Relaxed structures: HfZrTi2O8

In HfZrTi2O8, every Ti atom was replaced by Si, Ge, Mo or Ta. Each began in the structure of HfZrTi2O8, and the atoms and the lattice relaxed within its symmetry.

HfZrTi2O8 (C222), relaxed in PBE (VASP):
{"group": "C222", "cell": {"a": 5.537, "b": 10.206, "c": 5.537}, "sites": [["Hf", "2c", 0, 0.5, 0.5], ["O", "4g", 0, 0.2134, 0], ["O", "4h", 0, 0.2883, 0.5], ["O", "8l", 0.2493, 0.4448, 0.7487], ["Ti", "4k", 0.25, 0.25, 0.7497], ["Zr", "2a", 0, 0, 0]]}

HfZrSi2O8 (C222), relaxed in PBE (VASP):
{"group": "C222", "cell": {"a": 5.304, "b": 9.893, "c": 5.304}, "sites": [["Hf", "2c", 0, 0.5, 0.5], ["O", "4g", 0, 0.221, 0], ["O", "4h", 0, 0.2803, 0.5], ["O", "8l", 0.2494, 0.4273, 0.7485], ["Si", "4k", 0.25, 0.25, 0.7494], ["Zr", "2a", 0, 0, 0]]}

HfZrSi2O8 (C222), relaxed in PBEsol (SIESTA):
{"group": "C222", "cell": {"a": 5.269, "b": 9.847, "c": 5.27}, "sites": [["Hf", "2c", 0, 0.5, 0.5], ["O", "4g", 0, 0.2213, 0], ["O", "4h", 0, 0.28, 0.5], ["O", "8l", 0.2494, 0.4279, 0.7484], ["Si", "4k", 0.25, 0.25, 0.7493], ["Zr", "2a", 0, 0, 0]]}

HfZrGe2O8 (C222), relaxed in PBEsol (SIESTA):
{"group": "C222", "cell": {"a": 5.424, "b": 10.287, "c": 5.425}, "sites": [["Ge", "4k", 0.25, 0.25, 0.7493], ["Hf", "2c", 0, 0.5, 0.5], ["O", "4g", 0, 0.2103, 0], ["O", "4h", 0, 0.2911, 0.5], ["O", "8l", 0.2493, 0.4366, 0.7485], ["Zr", "2a", 0, 0, 0]]}

HfZrMo2O8 (C222), spin-polarized, relaxed in PBE (VASP):
{"group": "C222", "cell": {"a": 5.586, "b": 10.563, "c": 5.588}, "sites": [["Hf", "2c", 0, 0.5, 0.5], ["Mo", "4k", 0.25, 0.25, 0.7495], ["O", "4g", 0, 0.2073, 0], ["O", "4h", 0, 0.2946, 0.5], ["O", "8l", 0.249, 0.4481, 0.7488], ["Zr", "2a", 0, 0, 0]]}

HfZrMo2O8 (C222), spin-polarized, relaxed in PBEsol (SIESTA):
{"group": "C222", "cell": {"a": 5.536, "b": 10.495, "c": 5.538}, "sites": [["Hf", "2c", 0, 0.5, 0.5], ["Mo", "4k", 0.25, 0.25, 0.7495], ["O", "4g", 0, 0.2072, 0], ["O", "4h", 0, 0.2945, 0.5], ["O", "8l", 0.2491, 0.4472, 0.7489], ["Zr", "2a", 0, 0, 0]]}

HfZrTa2O8 (C222), unstable to distortion according to a learned potential, relaxed in PBEsol (SIESTA):
{"group": "C222", "cell": {"a": 5.678, "b": 9.928, "c": 5.68}, "sites": [["Hf", "2c", 0, 0.5, 0.5], ["O", "4g", 0, 0.2219, 0], ["O", "4h", 0, 0.2858, 0.5], ["O", "8l", 0.249, 0.0454, 0.744], ["Ta", "4k", 0.25, 0.25, 0.7542], ["Zr", "2a", 0, 0, 0]]}

HfZrSi2O8 (C222), held on the lattice of HfZrTi2O8, relaxed in PBE (VASP):
{"group": "C222", "cell": {"a": 5.537, "b": 10.206, "c": 5.537}, "sites": [["Hf", "2c", 0, 0.5, 0.5], ["O", "4g", 0, 0.2147, 0], ["O", "4h", 0, 0.2858, 0.5], ["O", "8l", 0.249, 0.4261, 0.748], ["Si", "4k", 0.25, 0.25, 0.748], ["Zr", "2a", 0, 0, 0]]}
